Relaxed structures: SrCu2O2

In SrCu2O2, every Sr atom was replaced by Ca, Ba or Pb. Each began in the structure of SrCu2O2, and the atoms and the lattice relaxed within its symmetry.

BaCu2O2 (I41/amd), relaxed in PBE (VASP):
{"group": "I4_1/amd", "origin": 2, "cell": {"a": 5.822, "c": 10.165}, "sites": [["Ba", "4b", 0, 0.25, 0.375], ["Cu", "8c", 0, 0, 0], ["O", "8e", 0, 0.25, 0.1125]]}
